Relaxed structures: Y2IrAuC

In Y2IrAuC, a fraction x of the Au atoms was replaced by Ag. Every composition used one cell of 10 atoms with 2 of these sites, and the atoms and the lattice relaxed.

Y2IrAuC (P4/mmm), relaxed in rMS-RPBEl (VASP):
{"group": "P4/mmm", "cell": {"a": 5.016, "c": 3.846}, "sites": [["Au", "1c", 0.5, 0.5, 0], ["C", "1b", 0, 0, 0.5], ["Ir", "1a", 0, 0, 0], ["Y", "2e", 0, 0.5, 0.5]]}

Y4Ir2AgAuC2 (I4/mmm), relaxed in PBEsol (our DFT code):
{"group": "I4/mmm", "cell": {"a": 7.003, "c": 7.661}, "sites": [["Ag", "2a", 0, 0, 0], ["Au", "2b", 0, 0, 0.5], ["C", "4d", 0, 0.5, 0.25], ["Ir", "4c", 0, 0.5, 0], ["Y", "8f", 0.25, 0.25, 0.25]]}

Y4Ir2AgAuC2 (I4/mmm), relaxed in rMS-RPBEl (VASP):
{"group": "I4/mmm", "cell": {"a": 7.104, "c": 7.703}, "sites": [["Ag", "2a", 0, 0, 0], ["Au", "2b", 0, 0, 0.5], ["C", "4d", 0, 0.5, 0.25], ["Ir", "4c", 0, 0.5, 0], ["Y", "8f", 0.25, 0.25, 0.25]]}

Y4Ir2AgAuC2 (I4/mmm), relaxed in r2SCAN+SOC (our DFT code):
{"group": "I4/mmm", "cell": {"a": 7.088, "c": 7.673}, "sites": [["Ag", "2a", 0, 0, 0], ["Au", "2b", 0, 0, 0.5], ["C", "4d", 0, 0.5, 0.25], ["Ir", "4c", 0, 0.5, 0], ["Y", "8f", 0.25, 0.25, 0.25]]}

Y4Ir2AgAuC2 (I4/mmm), relaxed in HSE06 (our DFT code):
{"group": "I4/mmm", "cell": {"a": 7.091, "c": 7.657}, "sites": [["Ag", "2a", 0, 0, 0], ["Au", "2b", 0, 0, 0.5], ["C", "4d", 0, 0.5, 0.25], ["Ir", "4c", 0, 0.5, 0], ["Y", "8f", 0.25, 0.25, 0.25]]}

Y2IrAgC (P4/mmm), relaxed in rMS-RPBEl (VASP):
{"group": "P4/mmm", "cell": {"a": 5.029, "c": 3.86}, "sites": [["Ag", "1c", 0.5, 0.5, 0], ["C", "1b", 0, 0, 0.5], ["Ir", "1a", 0, 0, 0], ["Y", "2e", 0, 0.5, 0.5]]}
